Relaxed structures: Ge2SSe

One point defect at a time was put into a sheet of Ge2SSe: S-on-Ge antisite (next to 1 S and 2 Se); Se-on-Ge antisite (next to 2 S and 1 Se); Ge-on-Se antisite. The perfect cell has 32 atoms. Its lattice was held, and the atoms relaxed.

A neutral S-on-Ge antisite (next to 1 S and 2 Se) in a sheet of Ge2SSe, 32-atom cell, relaxed in PBEsol (GPAW):
32
Lattice="8.064 7.7003 0 -8.064 7.7003 0 0 0 15.7235" pbc="T T F"
S -0.94 3.829 6.558
Ge 5.452 5.785 6.621
S 3.082 7.7 6.649
Ge 5.452 9.615 6.621
S -0.94 11.571 6.558
Ge 1.434 1.917 6.742
S 3.114 3.815 6.704
Ge -2.578 5.77 6.698
Ge 1.432 5.762 6.655
S -0.876 7.7 6.683
S 7.128 7.7 6.677
Ge -2.578 9.63 6.698
Ge 1.432 9.639 6.655
S 3.114 11.586 6.704
Ge 1.434 13.483 6.742
S -4.943 7.7 7.183
Ge -0.74 3.877 8.914
Ge -0.74 11.523 8.914
Ge -0.685 7.7 9.033
Ge 3.31 7.7 8.998
Ge 7.334 7.7 9.032
Ge 3.37 3.837 9.051
Se 1.117 5.743 9.135
Se 5.132 5.784 9.11
Se 5.132 9.617 9.11
Se 1.117 9.658 9.135
Ge 3.37 11.564 9.051
Se 1.07 1.934 9.212
Se -2.723 5.646 9.205
S -4.867 7.7 9.245
Se -2.723 9.754 9.205
Se 1.07 13.467 9.212

A neutral Se-on-Ge antisite (next to 2 S and 1 Se) in a sheet of Ge2SSe, 32-atom cell, relaxed in PBEsol (GPAW):
32
Lattice="8.064 7.7003 0 -8.064 7.7003 0 0 0 15.7235" pbc="T T F"
Se -5.479 9.625 6.549
Ge -2.691 9.625 6.648
S -0.938 3.799 6.704
S 3.166 4.302 6.676
Ge -2.607 5.667 6.724
Ge 1.313 5.941 6.712
Ge 5.457 5.883 6.724
S -4.898 7.249 6.676
S -1.024 7.665 6.72
S 7.126 7.752 6.704
Ge 1.325 9.625 6.73
Ge 5.478 9.625 6.68
S -1.024 11.586 6.72
Ge 1.313 13.31 6.712
S 3.009 7.772 6.751
S 3.009 11.479 6.751
Se 1.234 1.925 8.692
Ge -0.586 3.763 9.006
Ge 3.36 4.043 9.018
Ge -4.704 7.508 9.018
Ge 7.478 7.787 9.006
Ge -0.826 7.72 9.075
Ge 3.287 7.763 9.103
Se -2.975 9.625 9.122
Ge -0.826 11.531 9.075
Ge 3.287 11.488 9.103
Se -2.894 5.622 9.239
Se 1.045 5.775 9.223
Se 5.17 5.928 9.239
Se 0.969 9.625 9.215
Se 5.096 9.625 9.17
Se 1.045 13.476 9.223

A neutral Ge-on-Se antisite in a sheet of Ge2SSe, 32-atom cell, relaxed in PBEsol (GPAW):
32
Lattice="8.064 7.7003 0 -8.064 7.7003 0 0 0 15.7235" pbc="T T F"
S -0.929 3.829 6.648
S 3.058 3.827 6.628
Ge 1.433 5.777 6.646
S -5.006 7.724 6.628
S 7.135 7.722 6.648
Ge -2.618 9.625 6.647
Ge 5.476 9.625 6.629
Ge 1.433 13.474 6.646
Ge -2.591 5.731 6.712
Ge 5.473 5.819 6.712
S -0.946 7.675 6.676
S 3.122 7.671 6.701
Ge 1.456 9.625 6.674
S -0.946 11.576 6.676
S 3.122 11.58 6.701
Ge 1.39 1.925 6.871
Ge -0.62 3.845 9.005
Ge 3.249 3.766 8.972
Ge -0.703 7.702 9.024
Ge 7.444 7.706 9.005
Ge -4.815 7.784 8.972
Ge -0.703 11.549 9.024
Se 1.09 5.777 9.132
Ge 3.368 7.713 9.057
Se -2.941 9.625 9.118
Se 1.112 9.625 9.137
Se 5.13 9.625 9.121
Ge 3.368 11.538 9.057
Se 1.09 13.474 9.132
Se -2.831 5.71 9.242
Se 5.233 5.84 9.242
Ge 1.231 1.925 9.625
